Triclinic MgHgSn2AsP3 from first principles

This crystal was modelled from MgHgSn2As4 (I-4) by replacing 75% of the As by P in an ordered pattern.

How was it computed?
r2SCAN: meta-GGA DFT (our DFT code), gave the structure
HSE06: hybrid DFT (VASP), relaxed for itself
PBEsol: plane-wave DFT (our DFT code), relaxed for itself

Computing times, on virtual CPUs of a shared AMD EPYC server
Method | k-points | One run
r2SCAN (our DFT code) | 6×6×6 | 3.6 min on 1 CPU
PBEsol (our DFT code) | 6×6×6 | 2.6 min on 1 CPU
SCAN (VASP) | 6×6×6 | not given
HSE06 (VASP) | 3×3×3 | not given
One run is the wall time to compute the 8-atom cell from scratch, at fixed geometry with those k-points, plus any analysis of its bands, orbitals and charges, which differs between methods. Semilocal runs correct the energies, forces and stresses of HSE06 (VASP) for a coarse k-mesh, and a single run's time leaves them out.

Spin-orbit coupling is left out of the properties listed below, though the crystal holds Hg. The formation energy's elemental references include orthorhombic P. The HSE06 k-mesh is coarse, which can put its gap about 0.05 eV off.

Where are the atoms?
The crystal is triclinic (P1). Its primitive cell in POSCAR format:
MgHgSn2AsP3
1.0
-2.9639 2.9774 5.8213
2.9675 -2.9957 5.8324
2.9719 3.0038 -5.8306
Mg As P Sn Hg
1 1 3 2 1
Direct
0.0144 0.0004 0.0052
0.629 0.1236 0.9998
0.8661 0.88 0.4996
0.1238 0.6241 0.9948
0.3831 0.3751 0.5097
0.4987 0.5062 0.0032
0.7534 0.255 0.508
0.2316 0.7357 0.4796

What does the calculation predict?
Property | r2SCAN | HSE06 | PBEsol
Band gap (eV) | 0.74 | 1.12 | 0.33
Formation energy (eV/atom) | −0.218 | −0.205 | −0.141
Volume per atom (Å³) | 25.87 | 25.76 | 25.57
Bulk modulus (GPa) | n/a | n/a | 60
Harmonic-mean electron mass (m_e) | 0.069 | n/a | 0.037
Harmonic-mean hole mass (m_e) | 0.19 | n/a | 0.13

In r2SCAN the gap is direct; the valence edge is mainly P p and As p.

What is known of its stability?
At 0 K, r2SCAN finds no imaginary vibration at the zone centre.